Relaxed structures: CdZnO2

One point defect at a time was put into CdZnO2: O vacancy (site 4 of 6); Zn vacancy (site 2 of 3); Cd vacancy (site 1 of 3). The perfect cell has 36 atoms. Its lattice was held, and the atoms relaxed.

CdZnO2 (P3m1), relaxed in r2SCAN (VASP):
{"group": "P3m1", "cell": {"a": 3.394, "c": 16.912}, "sites": [["Cd", "1a", 0, 0, 0.8183], ["Cd", "1b", "1/3", "2/3", 0.0026], ["Cd", "1b", "1/3", "2/3", 0.336], ["O", "1a", 0, 0, 0.0569], ["O", "1a", 0, 0, 0.3903], ["O", "1a", 0, 0, 0.6876], ["O", "1b", "1/3", "2/3", 0.2053], ["O", "1b", "1/3", "2/3", 0.5383], ["O", "1b", "1/3", "2/3", 0.8733], ["Zn", "1a", 0, 0, 0.1717], ["Zn", "1a", 0, 0, 0.5052], ["Zn", "1b", "1/3", "2/3", 0.6539]]}

A neutral O vacancy (site 4 of 6) in CdZnO2 (P3m1), 36-atom cell, relaxed in r2SCAN (VASP):
{"group": "P31m", "cell": {"a": 5.879, "c": 16.912}, "sites": [["Cd", "1a", 0, 0, 0.6663], ["Cd", "1a", 0, 0, 0.9935], ["Cd", "2b", "1/3", "2/3", 0.0011], ["Cd", "2b", "1/3", "2/3", 0.659], ["Cd", "3c", 0, 0.3259, 0.1846], ["O", "1a", 0, 0, 0.1234], ["O", "1a", 0, 0, 0.7955], ["O", "2b", "1/3", "2/3", 0.1306], ["O", "2b", "1/3", "2/3", 0.4613], ["O", "2b", "1/3", "2/3", 0.7902], ["O", "3c", 0, 0.3257, 0.6051], ["O", "3c", 0, 0.3262, 0.3163], ["O", "3c", 0, 0.3395, 0.9426], ["Zn", "1a", 0, 0, 0.3672], ["Zn", "2b", "1/3", "2/3", 0.3444], ["Zn", "3c", 0, 0.3329, 0.4907], ["Zn", "3c", 0, 0.3378, 0.8278]]}

A neutral O vacancy (site 4 of 6) in CdZnO2 (P3m1), 36-atom cell, relaxed in PBEsol (Quantum ESPRESSO):
{"group": "P31m", "cell": {"a": 5.846, "c": 16.871}, "sites": [["Cd", "1a", 0, 0, 0.6667], ["Cd", "1a", 0, 0, 0.9942], ["Cd", "2b", "1/3", "2/3", 0.0016], ["Cd", "2b", "1/3", "2/3", 0.6592], ["Cd", "3c", 0, 0.3258, 0.1848], ["O", "1a", 0, 0, 0.1235], ["O", "1a", 0, 0, 0.7954], ["O", "2b", "1/3", "2/3", 0.1305], ["O", "2b", "1/3", "2/3", 0.4609], ["O", "2b", "1/3", "2/3", 0.79], ["O", "3c", 0, 0.325, 0.3161], ["O", "3c", 0, 0.3253, 0.6051], ["O", "3c", 0, 0.3393, 0.9429], ["Zn", "1a", 0, 0, 0.3667], ["Zn", "2b", "1/3", "2/3", 0.3438], ["Zn", "3c", 0, 0.3314, 0.4905], ["Zn", "3c", 0, 0.3376, 0.8279]]}

A neutral Cd vacancy (site 1 of 3) in CdZnO2 (P3m1), 36-atom cell, spin-polarized, relaxed in r2SCAN (VASP):
{"group": "P31m", "cell": {"a": 5.879, "c": 16.912}, "sites": [["Cd", "2b", "1/3", "2/3", 0.1835], ["Cd", "3c", 0, 0.6689, 0.9992], ["Cd", "3c", 0, 0.6693, 0.6626], ["O", "1a", 0, 0, 0.3263], ["O", "1a", 0, 0, 0.6066], ["O", "1a", 0, 0, 0.942], ["O", "2b", "1/3", "2/3", 0.3137], ["O", "2b", "1/3", "2/3", 0.6098], ["O", "2b", "1/3", "2/3", 0.9427], ["O", "3c", 0, 0.6537, 0.1253], ["O", "3c", 0, 0.6618, 0.4629], ["O", "3c", 0, 0.6667, 0.7934], ["Zn", "1a", 0, 0, 0.4899], ["Zn", "1a", 0, 0, 0.8275], ["Zn", "2b", "1/3", "2/3", 0.494], ["Zn", "2b", "1/3", "2/3", 0.8281], ["Zn", "3c", 0, 0.6718, 0.3448]]}

A neutral Cd vacancy (site 1 of 3) in CdZnO2 (P3m1), 36-atom cell, spin-polarized, relaxed in PBEsol (Quantum ESPRESSO):
{"group": "P31m", "cell": {"a": 5.846, "c": 16.871}, "sites": [["Cd", "2b", "1/3", "2/3", 0.1818], ["Cd", "3c", 0, 0.6687, 0.0007], ["Cd", "3c", 0, 0.6695, 0.6633], ["O", "1a", 0, 0, 0.3256], ["O", "1a", 0, 0, 0.6065], ["O", "1a", 0, 0, 0.9429], ["O", "2b", "1/3", "2/3", 0.3122], ["O", "2b", "1/3", "2/3", 0.6099], ["O", "2b", "1/3", "2/3", 0.9434], ["O", "3c", 0, 0.6556, 0.1258], ["O", "3c", 0, 0.6616, 0.4621], ["O", "3c", 0, 0.6667, 0.7936], ["Zn", "1a", 0, 0, 0.4895], ["Zn", "1a", 0, 0, 0.8283], ["Zn", "2b", "1/3", "2/3", 0.494], ["Zn", "2b", "1/3", "2/3", 0.8289], ["Zn", "3c", 0, 0.671, 0.3435]]}
